Ni6InO8 (Fm-3m)

Ni6InO8 was modelled from Cu6InO8 (Fm-3m) by replacing Cu by Ni.

r2SCAN: meta-GGA DFT (VASP), gave the structure
PBEsol: plane-wave DFT (VASP), relaxed for itself
MACE-MPA-0: machine-learned potential, relaxed for itself

Computing times, on virtual CPUs of a shared Intel Xeon server
Method | k-points | One run
r2SCAN (VASP) | 6×6×6 | not given
PBEsol (VASP) | 6×6×6 | not given
MACE-MPA-0 | n/a | under 1 s on 1 CPU
PBEsol+DMFT (w2dynamics) | 8×8×8 | 19 min on 8 CPUs
One run is the wall time to compute the 15-atom cell from scratch, at fixed geometry with those k-points, plus any analysis of its bands, orbitals and charges, which differs between methods. DMFT's k-points and times are for primitive cells, which can have fewer atoms, and one run covers its bands and all the iterations of its loop.

r2SCAN often misses the gap of magnetic compounds like this one. The density of states is a broadened average over interpolated bands, and can be 20% or more from the value at the Fermi level itself. The spins were started parallel, and another order may lie lower.

The crystal is cubic (Fm-3m). Its primitive cell in extended XYZ format, in Å:
15
Lattice="0 4.4635 4.4635 4.4635 0 4.4635 4.4635 4.4635 0" pbc="T T T"
O 1.282 1.282 1.282
O 7.645 7.645 7.645
O 7.645 5.745 5.745
O 1.282 3.182 3.182
O 3.182 3.182 1.282
O 5.745 5.745 7.645
O 5.745 7.645 5.745
O 3.182 1.282 3.182
Ni 0 2.232 2.232
Ni 2.232 4.464 2.232
Ni 4.464 2.232 2.232
Ni 2.232 0 2.232
Ni 2.232 2.232 4.464
Ni 2.232 2.232 0
In 0 0 0

Property | Method and value
Formation energy (eV/atom) | r2SCAN gives −1.193, PBEsol gives −1.027
Spin moment per atom (μB) | r2SCAN gives 0.07, PBEsol gives 0.04
Volume per atom (Å³) | r2SCAN gives 11.86, PBEsol gives 11.74, MACE-MPA-0 gives 13.24
Bulk modulus (GPa) | MACE-MPA-0 gives 86
Density of states within 0.4 eV of E_F (states/eV per atom) | r2SCAN gives 0.65, PBEsol gives 1.22

It has no band gap in r2SCAN, and the states at the Fermi level are mainly Ni d. The hybrid HSE06 in the program VASP has no result, as it failed a test of convergence. Dynamical mean-field theory (PBEsol+DMFT in w2dynamics; U = 8.9 eV and J = 0.93 eV on Ni d; a static U of 8 eV on O p) describes the paramagnet at 600 K. Such results depend on U and J, and some true Mott insulators stay metals. The paramagnet is a metal whose quasiparticles are damped, so its mass enhancement is rough. It has a mass enhancement of 5.2 and unscreened d moments of up to 1.7 μB.

At 0 K, MACE-MPA-0 finds no imaginary vibration at the zone centre.